Relaxed structures: Hf3Fe2Cu

In Hf3Fe2Cu, one Fe atom in 8 was replaced by Ni, Pt or Au. All runs used one cell of 24 atoms, in which the atoms and the lattice relaxed.

Hf3Fe2Cu (P4/mmm), relaxed in PBEsol:
{"group": "P4/mmm", "cell": {"a": 3.091, "c": 9.653}, "sites": [["Cu", "1d", 0.5, 0.5, 0.5], ["Fe", "2h", 0.5, 0.5, 0.1627], ["Hf", "1a", 0, 0, 0], ["Hf", "2g", 0, 0, 0.3233]]}

Ni substituting for Fe in Hf3Fe2Cu (P4/mmm), 1 in 8, spin-polarized, relaxed in PBEsol:
{"group": "I4mm", "cell": {"a": 6.204, "c": 19.231}, "sites": [["Cu", "2a", 0, 0, 0.0003], ["Cu", "2a", 0, 0, 0.5015], ["Cu", "4b", 0, 0.5, 0.0003], ["Fe", "2a", 0, 0, 0.1687], ["Fe", "2a", 0, 0, 0.6676], ["Fe", "2a", 0, 0, 0.8315], ["Fe", "4b", 0, 0.5, 0.1687], ["Fe", "4b", 0, 0.5, 0.3318], ["Hf", "8c", 0.2488, 0.2488, 0.7497], ["Hf", "8c", 0.2488, 0.2488, 0.9122], ["Hf", "8c", 0.2496, 0.2496, 0.0882], ["Ni", "2a", 0, 0, 0.3284]]}

Pt substituting for Fe in Hf3Fe2Cu (P4/mmm), 1 in 8, spin-polarized, relaxed in PBEsol:
{"group": "I4mm", "cell": {"a": 6.252, "c": 19.23}, "sites": [["Cu", "2a", 0, 0, 0.0039], ["Cu", "2a", 0, 0, 0.5013], ["Cu", "4b", 0, 0.5, 0.0006], ["Fe", "2a", 0, 0, 0.1673], ["Fe", "2a", 0, 0, 0.6676], ["Fe", "2a", 0, 0, 0.8313], ["Fe", "4b", 0, 0.5, 0.168], ["Fe", "4b", 0, 0.5, 0.3316], ["Hf", "8c", 0.2442, 0.2442, 0.9137], ["Hf", "8c", 0.2454, 0.2454, 0.748], ["Hf", "8c", 0.2498, 0.2498, 0.5878], ["Pt", "2a", 0, 0, 0.3302]]}
